Ge2TeSe (R3m)

This crystal was derived from GeTe (R3m) by making a 2 + 2 superlattice of Te and Se (0001) planes.

How was it computed?
The geometry is from PBEsol (VASP, 500 eV cutoff) under symmetry constraints. Single-point runs followed with the hybrid HSE06 (VASP). Values from the machine-learned potential PET-OMat-S follow a separate relaxation.

Computing times, on virtual CPUs of a shared server
Method | k-points | One run
PBEsol (VASP) | 7×7×7 | 4.6 min on 1 CPU
HSE06 (VASP) | 4×4×4 | 6.3 min on 4 CPUs
PET-OMat-S | n/a | under 1 s on 1 CPU
One run is the wall time to compute the 8-atom cell from scratch, at fixed geometry with those k-points, plus any analysis of its bands, orbitals and charges, which differs between methods.

Spin-orbit coupling is left out of the properties listed below, though the crystal holds Te.

Where are the atoms?
data_Ge2TeSe
_symmetry_space_group_name_H-M 'R3m'
_symmetry_Int_Tables_number 160
_cell_length_a 4.046
_cell_length_b 4.046
_cell_length_c 40.613
_cell_angle_alpha 90
_cell_angle_beta 90
_cell_angle_gamma 120
loop_
_atom_site_label
_atom_site_fract_x
_atom_site_fract_y
_atom_site_fract_z
Ge1 0 0 0.7497
Ge2 0 0 0.4945
Ge3 0 0 0.2494
Ge4 0 0 0.0047
Se1 0 0 0.3836
Se2 0 0 0.1287
Te1 0 0 0.8776
Te2 0 0 0.6328

What does the calculation predict?
Property | PBEsol | HSE06 | PET-OMat-S
Band gap (eV) | 0.41 | 0.62 | n/a
Formation energy (eV/atom) | −0.161 | n/a | −0.154
Volume per atom (Å³) | 24.00 | n/a | 26.11
Bulk modulus (GPa) | 47 | n/a | 32
Shear modulus (GPa) | 32 | n/a | 20
Debye temperature from elasticity (K) | 263 | n/a | 212
Highest TO phonon at Γ (cm⁻¹) | 186 | n/a | 206

In PBEsol the gap is direct.

What is known of its stability?
The polar vibrations of monochalcogenides of Ge, Sn or Pb are sensitive to the pseudopotential, the basis and, with a narrow gap or none, the k-mesh. Under one functional, two programs can differ on them by tens of cm⁻¹, and even on whether the cell is stable, so a difference between methods needn't come from the functional. At 0 K, PBEsol finds no imaginary vibration at the zone centre.